Relaxed structures: CaAuCuGe2

Films of CaAuCuGe2 with (100) faces were cut to different thicknesses. Each has the bulk's composition, and bare surfaces. The in-plane lattice was held at the bulk's, and all atoms relaxed.

CaAuCuGe2 (I-4m2), relaxed in PBEsol:
{"group": "I-4m2", "cell": {"a": 4.228, "c": 10.36}, "sites": [["Au", "2d", 0, 0.5, 0.75], ["Ca", "2a", 0, 0, 0], ["Cu", "2c", 0, 0.5, 0.25], ["Ge", "4e", 0, 0, 0.3821]]}

The (100) surface of CaAuCuGe2 (I-4m2), 4.2 Å film, relaxed in r2SCAN:
10
Lattice="4.2523 0 0 0 10.4263 0 0 0 15.1142" pbc="T T F"
Ge 2.126 0.723 5.726
Cu 0 1.867 5.794
Ca 2.126 6.064 6.827
Au 2.126 2.945 7.057
Ge 2.126 9.253 7.34
Ge 0 4.04 7.774
Au 0 8.158 8.057
Ca 0 0.851 8.288
Cu 2.126 7.081 9.32
Ge 0 5.936 9.388

The (100) surface of CaAuCuGe2 (I-4m2), 4.2 Å film, relaxed in PBEsol:
10
Lattice="4.2279 0 0 0 10.3607 0 0 0 15.1142" pbc="T T F"
Ge 2.114 0.775 5.707
Cu 0 1.928 5.865
Ca 2.114 5.958 6.828
Au 2.114 2.893 7.175
Ge 2.114 9.167 7.23
Ge 0 3.987 7.885
Au 0 8.073 7.939
Ca 0 0.778 8.286
Cu 2.114 7.108 9.249
Ge 0 5.955 9.408

The (100) surface of CaAuCuGe2 (I-4m2), 6.3 Å film, relaxed in r2SCAN:
15
Lattice="4.2523 0 0 0 10.4263 0 0 0 17.2284" pbc="T T F"
Ge 2.126 1.328 6.162
Ge 2.126 9.298 6.336
Cu 0 2.353 6.731
Ca 2.126 5.22 6.708
Au 0 8.013 6.672
Ca 0 0.001 8.614
Au 2.126 2.443 8.614
Ge 0 3.898 8.614
Ge 0 6.409 8.614
Cu 2.126 7.811 8.614
Cu 0 2.353 10.498
Ca 2.126 5.22 10.52
Au 0 8.013 10.557
Ge 2.126 9.298 10.893
Ge 2.126 1.328 11.067

The (100) surface of CaAuCuGe2 (I-4m2), 6.3 Å film, relaxed in PBEsol:
15
Lattice="4.2279 0 0 0 10.3607 0 0 0 17.2284" pbc="T T F"
Ge 2.114 1.351 6.138
Ge 2.114 9.243 6.361
Cu 0 2.351 6.73
Ca 2.114 5.173 6.714
Au 0 7.953 6.681
Ca 0 0.001 8.614
Au 2.114 2.393 8.614
Ge 0 3.855 8.614
Ge 0 6.362 8.614
Cu 2.114 7.771 8.614
Cu 0 2.351 10.498
Ca 2.114 5.173 10.514
Au 0 7.953 10.547
Ge 2.114 9.243 10.868
Ge 2.114 1.351 11.09

The (100) surface of CaAuCuGe2 (I-4m2), 8.5 Å film, relaxed in r2SCAN:
20
Lattice="4.2523 0 0 0 10.4263 0 0 0 19.3426" pbc="T T F"
Ge 2.126 1.203 5.96
Ge 2.126 9.169 6.371
Cu 0 2.16 6.62
Au 0 7.93 6.724
Ca 2.126 5.488 6.784
Au 2.126 2.648 8.138
Ge 0 3.964 8.649
Cu 2.126 7.858 8.598
Ca 0 10.413 8.608
Ge 0 6.512 8.834
Ge 2.126 1.299 10.508
Cu 0 2.645 10.744
Ca 2.126 5.2 10.735
Ge 2.126 9.178 10.693
Au 0 7.861 11.204
Ca 0 0.275 12.559
Au 2.126 2.717 12.618
Cu 2.126 7.373 12.723
Ge 0 3.955 12.971
Ge 0 6.416 13.382

The (100) surface of CaAuCuGe2 (I-4m2), 8.5 Å film, relaxed in PBEsol:
20
Lattice="4.2279 0 0 0 10.3607 0 0 0 19.3426" pbc="T T F"
Ge 2.114 1.259 5.948
Ge 2.114 9.143 6.384
Cu 0 2.203 6.652
Au 0 7.877 6.716
Ca 2.114 5.398 6.795
Au 2.114 2.581 8.204
Cu 2.114 7.802 8.563
Ca 0 10.349 8.613
Ge 0 3.909 8.682
Ge 0 6.462 8.817
Ge 2.114 1.282 10.526
Ca 2.114 5.169 10.73
Ge 2.114 9.089 10.661
Cu 0 2.621 10.78
Au 0 7.761 11.139
Ca 0 0.218 12.547
Au 2.114 2.697 12.627
Cu 2.114 7.384 12.69
Ge 0 3.963 12.958
Ge 0 6.439 13.395

The (100) surface of CaAuCuGe2 (I-4m2), 10.6 Å film, relaxed in r2SCAN:
25
Lattice="4.2523 0 0 0 10.4263 0 0 0 21.4568" pbc="T T F"
Ge 2.126 1.288 6.061
Ge 2.126 9.257 6.4
Au 0 7.968 6.646
Cu 0 2.284 6.713
Ca 2.126 5.358 6.704
Au 2.126 2.537 8.377
Ge 0 3.923 8.636
Ge 0 6.409 8.618
Cu 2.126 7.838 8.626
Ca 0 0.009 8.66
Ge 2.126 1.303 10.728
Cu 0 2.589 10.728
Ca 2.126 5.162 10.728
Au 0 7.837 10.728
Ge 2.126 9.265 10.728
Ca 0 0.009 12.797
Ge 0 3.923 12.82
Ge 0 6.409 12.839
Cu 2.126 7.838 12.831
Au 2.126 2.537 13.079
Cu 0 2.284 14.744
Ca 2.126 5.358 14.753
Au 0 7.968 14.811
Ge 2.126 9.257 15.056
Ge 2.126 1.288 15.396

The (100) surface of CaAuCuGe2 (I-4m2), 10.6 Å film, relaxed in PBEsol:
25
Lattice="4.2279 0 0 0 10.3607 0 0 0 21.4568" pbc="T T F"
Ge 2.114 1.342 6.052
Ge 2.114 9.23 6.424
Cu 0 2.317 6.727
Ca 2.114 5.275 6.723
Au 0 7.931 6.665
Au 2.114 2.481 8.418
Ge 0 6.368 8.619
Cu 2.114 7.786 8.615
Ca 0 0.003 8.67
Ge 0 3.884 8.658
Ge 2.114 1.285 10.728
Cu 0 2.562 10.728
Ca 2.114 5.129 10.728
Au 0 7.763 10.728
Ge 2.114 9.172 10.728
Ca 0 0.003 12.787
Ge 0 3.884 12.799
Ge 0 6.368 12.838
Cu 2.114 7.786 12.841
Au 2.114 2.481 13.039
Cu 0 2.317 14.73
Ca 2.114 5.275 14.734
Au 0 7.931 14.792
Ge 2.114 9.23 15.033
Ge 2.114 1.342 15.405
